Cd2Be3S3Se2 (R3m)

This crystal was modelled from Hg2Zn3S3Se2 (R3m; itself made from ZnS by substitution) by replacing Hg by Cd, then replacing Zn by Be.

The geometry is from HSE06 (our DFT code, 420 eV cutoff) under symmetry constraints. Values from r2SCAN (our DFT code), the machine-learned potential PET-MAD-S 1.6 and Hartree-Fock (our DFT code) follow a separate relaxation.

Computing times, on virtual CPUs of a shared AMD EPYC server
Method | k-points | One run
HSE06 (our DFT code) | 4×4×4 | 67 s on 2 CPUs
r2SCAN (our DFT code) | 8×8×8 | 2.3 min on 1 CPU
Hartree-Fock (our DFT code) | 4×4×4 | 2 min on 2 CPUs
PET-MAD-S 1.6 | n/a | 1 s on 1 CPU
One run is the wall time to compute the 10-atom cell from scratch, at fixed geometry with those k-points, plus any analysis of its bands, orbitals and charges, which differs between methods. Semilocal runs correct the energies, forces and stresses of HSE06 (our DFT code) and Hartree-Fock (our DFT code) for a coarse k-mesh, and a single run's time leaves them out.

The formation energy's elemental references include the S8 molecule. Hartree-Fock is exact exchange with no correlation, and so no screening. Hartree-Fock typically makes a semiconductor's gap 5.9 eV too wide. The HSE06 k-mesh is coarse, which can put its gap about 0.05 eV off.

The crystal is trigonal (R3m). Its primitive cell in extended XYZ format, in Å:
10
Lattice="1.8711 3.2408 0 -1.8711 3.2408 0 0 -2.1605 16.0678" pbc="T T T"
S 0 0 15.662
S 0 2.161 8.992
S 0 0 2.307
Be 0 4.321 9.607
Be 0 4.321 2.934
Be 0 0 0.232
Se 0 4.321 11.799
Se 0 4.321 5.125
Cd 0 0 13.169
Cd 0 2.161 6.495

Cd has 1 S at 2.49 to 2.50 and 3 Se at 2.56 Å.

Property | Method and value
Band gap (eV) | HSE06 gives 2.04, r2SCAN gives 1.55, Hartree-Fock gives 8.15
Formation energy (eV/atom) | HSE06 gives −0.772, r2SCAN gives −0.809, PET-MAD-S 1.6 gives −0.823
Volume per atom (Å³) | HSE06 gives 19.49, r2SCAN gives 19.56, PET-MAD-S 1.6 gives 19.51, Hartree-Fock gives 21.03
Bulk modulus (GPa) | PET-MAD-S 1.6 gives 67
Harmonic-mean electron mass (m_e) | r2SCAN gives 0.240
Harmonic-mean hole mass (m_e) | r2SCAN gives 0.51
Shear modulus (GPa) | PET-MAD-S 1.6 gives 32
Debye temperature from elasticity (K) | PET-MAD-S 1.6 gives 335

In HSE06 the gap is direct. mBJ in the program VASP has no result, as it failed a test of convergence.

At 0 K, HSE06 finds no imaginary vibration at the zone centre.